Relaxed structures: Ba3CaRu2O9

The amount of Cu in Ba3CaRu2O9 was varied, by putting it in place of one Ru atom in cells of 45 and 30 atoms. In each cell the atoms and the lattice relaxed.

Cu substituting for Ru in Ba3CaRu2O9 (P-3m1), 16.7% Cu, spin-polarized, relaxed in r2SCAN:
{"group": "R3", "cell": {"a": 10.06, "c": 21.53}, "sites": [["Ba", "3a", 0, 0, 0.2266], ["Ba", "3a", 0, 0, 0.5522], ["Ba", "3a", 0, 0, 0.8901], ["Ba", "9b", 0.0002, 0.3248, 0.4421], ["Ba", "9b", 0.0003, 0.6716, 0.335], ["Ca", "9b", 0.0016, 0.668, 0.8331], ["Cu", "3a", 0, 0, 0.3928], ["O", "9b", 0.0002, 0.8414, 0.4394], ["O", "9b", 0.0012, 0.1674, 0.666], ["O", "9b", 0.0019, 0.4869, 0.5625], ["O", "9b", 0.1532, 0.3342, 0.2292], ["O", "9b", 0.1533, 0.1532, 0.104], ["O", "9b", 0.1533, 0.1533, 0.7702], ["O", "9b", 0.1566, 0.3351, 0.5631], ["O", "9b", 0.1567, 0.4897, 0.9975], ["O", "9b", 0.167, 0.4994, 0.6662], ["Ru", "3a", 0, 0, 0.0543], ["Ru", "3a", 0, 0, 0.7201], ["Ru", "9b", 0.0002, 0.3341, 0.2796]]}

Cu substituting for Ru in Ba3CaRu2O9 (P-3m1), 16.7% Cu, spin-polarized, relaxed in PBEsol:
{"group": "R3", "cell": {"a": 9.964, "c": 21.338}, "sites": [["Ba", "3a", 0, 0, 0.2282], ["Ba", "3a", 0, 0, 0.5501], ["Ba", "3a", 0, 0, 0.8881], ["Ba", "9b", 0.0002, 0.675, 0.3351], ["Ba", "9b", 0.0005, 0.3236, 0.4431], ["Ca", "9b", 0.0039, 0.6687, 0.8333], ["Cu", "3a", 0, 0, 0.3913], ["O", "9b", 0.0005, 0.8468, 0.1034], ["O", "9b", 0.0021, 0.1677, 0.6661], ["O", "9b", 0.0028, 0.4871, 0.563], ["O", "9b", 0.1536, 0.3349, 0.2296], ["O", "9b", 0.1536, 0.1536, 0.7701], ["O", "9b", 0.1582, 0.3349, 0.5623], ["O", "9b", 0.159, 0.4921, 0.9979], ["O", "9b", 0.1595, 0.1594, 0.4396], ["O", "9b", 0.1678, 0.0024, 0.9995], ["Ru", "3a", 0, 0, 0.0525], ["Ru", "3a", 0, 0, 0.7186], ["Ru", "9b", 0.0003, 0.3369, 0.2809]]}

Cu substituting for Ru in Ba3CaRu2O9 (P-3m1), 16.7% Cu, spin-polarized, relaxed in HSE06:
{"group": "R3", "cell": {"a": 10.044, "c": 21.541}, "sites": [["Ba", "3a", 0, 0, 0.2195], ["Ba", "3a", 0, 0, 0.5601], ["Ba", "3a", 0, 0, 0.8932], ["Ba", "9b", 0.0033, 0.6669, 0.6684], ["Ba", "9b", 0.009, 0.3412, 0.7741], ["Ca", "9b", 0.0004, 0.6651, 0.1664], ["Cu", "3a", 0, 0, 0.0613], ["O", "9b", 0.0007, 0.1805, 0.9966], ["O", "9b", 0.0009, 0.8413, 0.1059], ["O", "9b", 0.0012, 0.1681, 0.3318], ["O", "9b", 0.0033, 0.4863, 0.23], ["O", "9b", 0.153, 0.1525, 0.4359], ["O", "9b", 0.1532, 0.1523, 0.7709], ["O", "9b", 0.1537, 0.335, 0.896], ["O", "9b", 0.1563, 0.3365, 0.2306], ["O", "9b", 0.1664, 0.0006, 0.6665], ["Ru", "3a", 0, 0, 0.3872], ["Ru", "3a", 0, 0, 0.7217], ["Ru", "9b", 0.0001, 0.3324, 0.2792]]}

Cu substituting for Ru in Ba3CaRu2O9 (P-3m1), 25% Cu, spin-polarized, relaxed in r2SCAN (doubtful: two programs disagree under PBEsol):
30
Lattice="5.8077 0 0 -2.9038 5.0296 0 0 0 14.381" pbc="T T T"
Ba 0 0 -0.001
Ru 2.904 1.677 1.142
O 1.564 0.903 2.202
O 4.244 0.903 2.202
O 2.904 3.224 2.202
Ba 0 3.353 2.482
Ca 0 0 3.593
Ba 2.904 1.677 4.839
O 0 1.769 4.916
O -1.372 4.145 4.916
O 1.372 4.145 4.916
Cu 0 3.353 5.896
Ba 0 0 7.081
O 2.904 0.085 7.303
O 1.526 2.472 7.303
O 4.282 2.472 7.303
Ru 2.904 1.677 8.336
O 1.578 0.911 9.48
O 4.23 0.911 9.48
O 2.904 3.208 9.48
Ba 0 3.353 9.516
Ca 0 0 10.79
Ba 2.904 1.677 12
O 0 1.806 12.138
O -1.34 4.127 12.138
O 1.34 4.127 12.138
Ru 0 3.353 13.217
O 2.904 0.005 14.362
O 1.456 2.512 14.362
O 4.352 2.512 14.362

Cu substituting for Ru in Ba3CaRu2O9 (P-3m1), 25% Cu, spin-polarized, relaxed in PBEsol (doubtful: two programs disagree under PBEsol):
30
Lattice="5.752 0 0 -2.876 4.9814 0 0 0 14.2658" pbc="T T T"
Ba 0 0 0.003
Ru 2.876 1.66 1.097
O 1.544 0.891 2.172
O 4.208 0.891 2.172
O 2.876 3.199 2.172
Ba 0 3.321 2.521
Ca 0 0 3.557
Ba 2.876 1.66 4.825
O 0 1.75 4.866
O -1.36 4.106 4.866
O 1.36 4.106 4.866
Cu 0 3.321 5.887
Ba 0 0 7.02
O 2.876 0.063 7.233
O 1.493 2.459 7.233
O 4.259 2.459 7.233
Ru 2.876 1.66 8.27
O 1.555 0.898 9.413
O 4.197 0.898 9.413
O 2.876 3.185 9.413
Ba 0 3.321 9.411
Ca 0 0 10.707
Ba 2.876 1.66 11.859
O 0 1.783 12.055
O -1.332 4.09 12.055
O 1.332 4.09 12.055
Ru 0 3.321 13.143
O 2.876 0.004 14.245
O 1.442 2.489 14.245
O 4.31 2.489 14.245

Cu substituting for Ru in Ba3CaRu2O9 (P-3m1), 25% Cu, spin-polarized, relaxed in HSE06:
30
Lattice="5.8137 0 0 -2.9068 5.0348 0 0 0 14.4157" pbc="T T T"
Ru 2.907 1.678 1.145
O 1.574 0.908 2.198
O 4.24 0.908 2.198
O 2.907 3.218 2.198
Ba 0 3.357 2.368
Ca 0 0 3.565
Ba 2.907 1.678 4.776
O 0 1.744 4.944
O -1.397 4.163 4.944
O 1.397 4.163 4.944
Cu 0 3.357 5.803
Ba 0 0 7.075
O 2.907 0.132 7.389
O 1.568 2.451 7.389
O 4.246 2.451 7.389
Ru 2.907 1.678 8.391
O 1.59 0.918 9.505
O 4.224 0.918 9.505
O 2.907 3.199 9.505
Ba 0 3.357 9.602
Ca 0 0 10.841
Ba 2.907 1.678 12.113
O 0 1.819 12.158
O -1.332 4.125 12.158
O 1.332 4.125 12.158
Ru 0 3.357 13.236
Ba 0 0 14.41
O -1.451 2.519 14.388
O 1.451 2.519 14.388
O 0 5.032 14.388
